Relaxed structures: LaYO3

One point defect at a time was put into LaYO3: O vacancy (site 1 of 9); O vacancy (site 7 of 9); H interstitial. The perfect cell has 30 atoms. Its lattice was held, and the atoms relaxed.

LaYO3 (P1), relaxed in PBE (VASP):
30
Lattice="0 -7.2685 0 7.2674 -1.8171 0.1984 -1.8571 3.6342 8.7233" pbc="T T T"
O 1.693 -5.452 0.358
O 1.693 -1.817 0.358
La 6.492 -7.269 1.513
La 6.492 -3.634 1.513
La 2.537 -7.269 1.596
La 2.537 -3.635 1.596
O -0.101 -3.634 2.727
O -0.101 0 2.727
O 4.572 -7.268 2.895
O 4.572 -3.634 2.895
O 2.218 -5.452 3.483
O 2.218 -1.817 3.483
La 4.485 -5.451 4.363
La 4.485 -1.817 4.363
Y 1.077 -3.634 4.724
Y 1.077 0 4.724
O -0.961 -3.634 5.68
O -0.961 0 5.68
O 3.673 -3.634 5.993
O 3.673 0 5.993
O 1.069 -1.817 6.139
O 1.069 1.817 6.139
Y -1.061 -1.817 7.019
Y -1.061 1.817 7.019
Y 2.86 -1.817 7.496
Y 2.86 1.817 7.496
O 4.93 -5.451 8.409
O 4.93 -1.817 8.409
O 2.534 -3.634 8.779
O 2.534 0 8.779

A neutral O vacancy (site 1 of 9) in LaYO3 (P1), 30-atom cell, relaxed in PBE (VASP):
29
Lattice="0 -7.2685 0 7.2674 -1.8171 0.1984 -1.8571 3.6342 8.7233" pbc="T T T"
O 1.683 -5.458 0.388
O 1.669 -1.81 0.364
La 6.432 -7.323 1.468
La 6.447 -3.578 1.486
La 2.534 -7.27 1.596
La 2.543 -3.634 1.608
O -0.092 0.001 2.702
O 4.599 -7.236 2.9
O 4.621 -3.667 2.905
O 2.19 -5.434 3.503
O 2.203 -1.831 3.493
La 4.49 -1.816 4.338
La 4.455 -5.454 4.425
Y 1.043 0 4.702
Y 1.215 -3.633 4.876
O -0.902 -3.617 5.645
O -0.981 -0.02 5.648
O 3.486 -3.618 5.921
O 3.734 -0.016 6.026
O 1.083 -1.764 6.178
O 1.061 1.767 6.176
Y -1.009 -1.814 7.043
Y -1.087 1.815 7.004
Y 2.891 -1.805 7.487
Y 2.838 1.803 7.52
O 4.961 -5.426 8.297
O 4.946 -1.843 8.367
O 2.527 -3.626 8.771
O 2.541 -0.012 8.787

A neutral O vacancy (site 7 of 9) in LaYO3 (P1), 30-atom cell, relaxed in PBE (VASP):
29
Lattice="0 -7.2685 0 7.2674 -1.8171 0.1984 -1.8571 3.6342 8.7233" pbc="T T T"
O 1.706 -5.467 0.387
O 1.629 -1.802 0.386
La 6.465 -3.64 1.495
La 2.54 -7.276 1.61
La 6.553 -7.262 1.56
La 2.545 -3.622 1.573
O -0.107 -3.608 2.76
O -0.255 -0.024 2.805
O 4.575 -7.247 2.855
O 4.545 -3.651 2.875
O 2.207 -5.484 3.486
O 2.234 -1.78 3.485
La 4.513 -5.449 4.344
La 4.539 -1.815 4.312
Y 1.029 -0.008 4.698
Y 1.12 -3.63 4.756
O -0.942 -3.617 5.681
O -0.985 -0.021 5.702
O 3.584 -3.645 5.974
O 3.813 0.004 6.037
O 1.088 -1.786 6.14
O 1.065 1.783 6.137
Y -1.073 1.825 7.002
Y -1.037 -1.828 7.054
Y 2.896 -1.778 7.44
Y 2.88 1.782 7.448
O 4.918 -5.41 8.41
O 4.921 -1.861 8.427
O 2.528 -0.001 8.734

A neutral H interstitial in LaYO3 (P1), 30-atom cell, spin-polarized, relaxed in PBE (VASP):
31
Lattice="0 -7.2685 0 7.2674 -1.8171 0.1984 -1.8571 3.6342 8.7233" pbc="T T T"
O 1.61 -5.416 0.49
O 1.617 -1.761 0.464
La 6.459 -7.251 1.571
La 2.614 -7.241 1.643
La 6.492 -3.607 1.621
La 2.411 -3.572 1.811
O 0.039 -3.582 2.788
O 4.536 -3.781 2.914
O -0.251 -0.008 2.889
O 4.603 -7.134 2.981
O 2.15 -5.492 3.648
O 2.242 -1.753 3.628
La 4.597 -1.81 4.249
La 4.428 -5.454 4.524
Y 1.032 0.001 4.781
Y 1.099 -3.649 4.876
O -0.936 -3.607 5.768
O -1.028 -0.058 5.766
O 3.499 -3.668 6.02
O 3.84 -0.029 6.103
O 1.072 -1.769 6.283
O 1.023 1.773 6.273
Y -1.004 -1.84 7.132
Y -1.146 1.815 7.088
Y 3.047 -1.89 7.35
Y 2.806 1.923 7.633
H 1.358 -0.293 8.036
O 4.878 -5.452 8.448
O 4.92 -1.753 8.519
O 2.162 -0.109 8.575
O 2.538 -3.488 8.804
